Relaxed structures: Cu3SbSe4

Biaxial strain was applied to Cu3SbSe4 in the (001) plane. Positive strain is tensile. The atoms and the rest of the lattice relaxed, so that the only stress is the imposed one.

Cu3SbSe4 (I-42m), relaxed in PBE (SIESTA):
{"group": "I-42m", "cell": {"a": 5.796, "c": 11.555}, "sites": [["Cu", "2b", 0, 0, 0.5], ["Cu", "4d", 0, 0.5, 0.25], ["Sb", "2a", 0, 0, 0], ["Se", "8i", 0.2314, 0.2314, 0.3653]]}

Cu3SbSe4 (I-42m), +1% biaxial strain in the (001) plane, relaxed in PBEsol (VASP):
{"group": "I-42m", "cell": {"a": 5.689, "c": 11.042}, "sites": [["Cu", "2b", 0, 0, 0.5], ["Cu", "4d", 0, 0.5, 0.25], ["Sb", "2a", 0, 0, 0], ["Se", "8i", 0.2309, 0.2309, 0.3646]]}

Cu3SbSe4 (I-42m), +1% biaxial strain in the (001) plane, relaxed in PBE (SIESTA):
{"group": "I-42m", "cell": {"a": 5.855, "c": 11.395}, "sites": [["Cu", "2b", 0, 0, 0.5], ["Cu", "4d", 0, 0.5, 0.25], ["Sb", "2a", 0, 0, 0], ["Se", "8i", 0.2318, 0.2318, 0.365]]}

Cu3SbSe4 (I-42m), +2% biaxial strain in the (001) plane, relaxed in PBEsol (VASP):
{"group": "I-42m", "cell": {"a": 5.745, "c": 10.886}, "sites": [["Cu", "2b", 0, 0, 0.5], ["Cu", "4d", 0, 0.5, 0.25], ["Sb", "2a", 0, 0, 0], ["Se", "8i", 0.2312, 0.2312, 0.3643]]}

Cu3SbSe4 (I-42m), +2% biaxial strain in the (001) plane, relaxed in PBE (SIESTA):
{"group": "I-42m", "cell": {"a": 5.913, "c": 11.233}, "sites": [["Cu", "2b", 0, 0, 0.5], ["Cu", "4d", 0, 0.5, 0.25], ["Sb", "2a", 0, 0, 0], ["Se", "8i", 0.2321, 0.2321, 0.3647]]}

Cu3SbSe4 (I-42m), +3% biaxial strain in the (001) plane, relaxed in PBEsol (VASP):
{"group": "I-42m", "cell": {"a": 5.801, "c": 10.726}, "sites": [["Cu", "2b", 0, 0, 0.5], ["Cu", "4d", 0, 0.5, 0.25], ["Sb", "2a", 0, 0, 0], ["Se", "8i", 0.2315, 0.2315, 0.364]]}

Cu3SbSe4 (I-42m), +3% biaxial strain in the (001) plane, relaxed in r2SCAN (VASP):
{"group": "I-42m", "cell": {"a": 5.837, "c": 10.843}, "sites": [["Cu", "2b", 0, 0, 0.5], ["Cu", "4d", 0, 0.5, 0.25], ["Sb", "2a", 0, 0, 0], ["Se", "8i", 0.2354, 0.2354, 0.3656]]}

Cu3SbSe4 (I-42m), +3% biaxial strain in the (001) plane, relaxed in PBE (SIESTA):
{"group": "I-42m", "cell": {"a": 5.971, "c": 11.068}, "sites": [["Cu", "2b", 0, 0, 0.5], ["Cu", "4d", 0, 0.5, 0.25], ["Sb", "2a", 0, 0, 0], ["Se", "8i", 0.2325, 0.2325, 0.3644]]}

Cu3SbSe4 (I-42m), +3% biaxial strain in the (001) plane, other dimensions held, relaxed in PBEsol (VASP):
{"group": "I-42m", "cell": {"a": 5.801, "c": 11.199}, "sites": [["Cu", "2b", 0, 0, 0.5], ["Cu", "4d", 0, 0.5, 0.25], ["Sb", "2a", 0, 0, 0], ["Se", "8i", 0.2318, 0.2318, 0.3649]]}

Cu3SbSe4 (I-42m), +3% biaxial strain in the (001) plane, other dimensions held, relaxed in PBE (SIESTA):
{"group": "I-42m", "cell": {"a": 5.971, "c": 11.553}, "sites": [["Cu", "2b", 0, 0, 0.5], ["Cu", "4d", 0, 0.5, 0.25], ["Sb", "2a", 0, 0, 0], ["Se", "8i", 0.233, 0.233, 0.3653]]}
